Relaxed structures: Hf2TiZrO8

One point defect at a time was put into Hf2TiZrO8: Hf-on-Zr antisite; Ti vacancy; Zr-on-Hf antisite (8-fold site). The perfect cell has 48 atoms. Its lattice was held, and the atoms relaxed.

A neutral Hf-on-Zr antisite in Hf2TiZrO8 (I-4), 48-atom cell, relaxed in r2SCAN:
{"group": "I-4", "cell": {"a": 7.103, "c": 20.841}, "sites": [["Hf", "2a", 0, 0, 0], ["Hf", "4e", 0, 0, 0.25], ["Hf", "4f", 0, 0.5, 0.5003], ["Hf", "8g", 0.2497, 0.2498, 0.8751], ["O", "8g", 0.0262, 0.2514, 0.5793], ["O", "8g", 0.0264, 0.2491, 0.0793], ["O", "8g", 0.0266, 0.7501, 0.8294], ["O", "8g", 0.0266, 0.7502, 0.3295], ["O", "8g", 0.0423, 0.2512, 0.4534], ["O", "8g", 0.0428, 0.2499, 0.9538], ["O", "8g", 0.0429, 0.7512, 0.2035], ["O", "8g", 0.0431, 0.7512, 0.7035], ["Ti", "8g", 0.2499, 0.2499, 0.1249], ["Zr", "2b", 0, 0, 0.5], ["Zr", "2c", 0, 0.5, 0.25], ["Zr", "2d", 0, 0.5, 0.75]]}

A neutral Hf-on-Zr antisite in Hf2TiZrO8 (I-4), 48-atom cell, relaxed in PBEsol:
{"group": "I-4", "cell": {"a": 7.082, "c": 20.714}, "sites": [["Hf", "2a", 0, 0, 0], ["Hf", "4e", 0, 0, 0.25], ["Hf", "4f", 0, 0.5, 0.5002], ["Hf", "8g", 0.2498, 0.2499, 0.8751], ["O", "8g", 0.0263, 0.2515, 0.5787], ["O", "8g", 0.0265, 0.2496, 0.0786], ["O", "8g", 0.0266, 0.7505, 0.8288], ["O", "8g", 0.0266, 0.7506, 0.3288], ["O", "8g", 0.0417, 0.2508, 0.4529], ["O", "8g", 0.0421, 0.2498, 0.9532], ["O", "8g", 0.0422, 0.7508, 0.2029], ["O", "8g", 0.0424, 0.7508, 0.703], ["Ti", "8g", 0.2499, 0.2499, 0.1249], ["Zr", "2b", 0, 0, 0.5], ["Zr", "2c", 0, 0.5, 0.25], ["Zr", "2d", 0, 0.5, 0.75]]}

A neutral Zr-on-Hf antisite (8-fold site) in Hf2TiZrO8 (I-4), 48-atom cell, relaxed in r2SCAN:
{"group": "I-4", "cell": {"a": 7.103, "c": 20.841}, "sites": [["Hf", "2a", 0, 0, 0], ["Hf", "2b", 0, 0, 0.5], ["Hf", "2d", 0, 0.5, 0.75], ["Hf", "8g", 0.2496, 0.75, 0.6249], ["O", "8g", 0.0003, 0.2238, 0.7955], ["O", "8g", 0.0004, 0.7235, 0.0456], ["O", "8g", 0.0004, 0.2222, 0.2962], ["O", "8g", 0.0004, 0.7235, 0.5457], ["O", "8g", 0.0011, 0.2075, 0.4218], ["O", "8g", 0.0011, 0.7065, 0.6714], ["O", "8g", 0.0011, 0.2072, 0.9216], ["O", "8g", 0.0012, 0.7088, 0.1714], ["Ti", "4e", 0, 0, 0.2498], ["Ti", "4f", 0, 0.5, 0.5], ["Zr", "2c", 0, 0.5, 0.25], ["Zr", "8g", 0.2497, 0.2501, 0.6249]]}

A neutral Zr-on-Hf antisite (8-fold site) in Hf2TiZrO8 (I-4), 48-atom cell, relaxed in PBEsol:
{"group": "I-4", "cell": {"a": 7.082, "c": 20.714}, "sites": [["Hf", "2a", 0, 0, 0], ["Hf", "2b", 0, 0, 0.5], ["Hf", "2d", 0, 0.5, 0.75], ["Hf", "8g", 0.2497, 0.75, 0.6249], ["O", "8g", 0.0007, 0.2081, 0.4223], ["O", "8g", 0.0007, 0.7073, 0.672], ["O", "8g", 0.0007, 0.2079, 0.9221], ["O", "8g", 0.0007, 0.7092, 0.172], ["O", "8g", 0.0007, 0.2237, 0.7962], ["O", "8g", 0.0008, 0.7235, 0.0462], ["O", "8g", 0.0008, 0.7235, 0.5463], ["O", "8g", 0.0008, 0.2225, 0.2967], ["Ti", "4e", 0, 0, 0.2499], ["Ti", "4f", 0, 0.5, 0.5], ["Zr", "2c", 0, 0.5, 0.25], ["Zr", "8g", 0.2497, 0.2501, 0.6249]]}
